Computed properties of Ga2Al2NSb3 (R3m)

This crystal was built from Ga2Al2PSb3 (R3m; itself made from AlSb by substitution) by replacing P by N.

Structure relaxed by r2SCAN in our DFT code. Relaxed separately: PBEsol (our DFT code) and the machine-learned potential PET-OMat-S.

Computing times, on virtual CPUs of a shared AMD EPYC server
Method | k-points | One run
r2SCAN (our DFT code) | 11×11×11 | 3.5 min on 1 CPU
PBEsol (our DFT code) | 11×11×11 | 2.8 min on 1 CPU
HSE06 (our DFT code) | 10×10×10 | 2.2 min on 16 CPUs
PET-OMat-S | n/a | under 1 s on 1 CPU
One run is the wall time to compute the 8-atom cell from scratch, at fixed geometry with those k-points, plus any analysis of its bands, orbitals and charges, which differs between methods.

A machine-learned potential finds that this structure, once disturbed, distorts and gains at least 127 meV per atom. The density of states is a broadened average over interpolated bands, and can be 20% or more from the value at the Fermi level itself.

data_Ga2Al2NSb3
_symmetry_space_group_name_H-M 'R3m'
_symmetry_Int_Tables_number 160
_cell_length_a 4.122
_cell_length_b 4.122
_cell_length_c 40.184
_cell_angle_alpha 90
_cell_angle_beta 90
_cell_angle_gamma 120
loop_
_atom_site_label
_atom_site_fract_x
_atom_site_fract_y
_atom_site_fract_z
Al1 0 0 0.2643
Al2 0 0 0.7461
N1 0 0 0.3103
Ga1 0 0 0.9884
Ga2 0 0 0.5046
Sb1 0 0 0.5695
Sb2 0 0 0.8125
Sb3 0 0 0.0544

Property | r2SCAN | PBEsol | PET-OMat-S
Formation energy (eV/atom) | −0.007 | 0.078 | 0.050
Volume per atom (Å³) | 24.64 | 24.34 | 25.39
Density of states at E_F (states/eV per atom) | 0.15 | 0.19 | n/a
Highest phonon at Γ (cm⁻¹) | 709 | 691 | 676

It has no band gap in r2SCAN. It has none in HSE06 either. Local-orbital rev-vdW-DF2 in the program CP2K has no result, as it failed a test of convergence.

At 0 K, r2SCAN finds it unstable, with imaginary vibration at the zone centre (down to 87i cm⁻¹).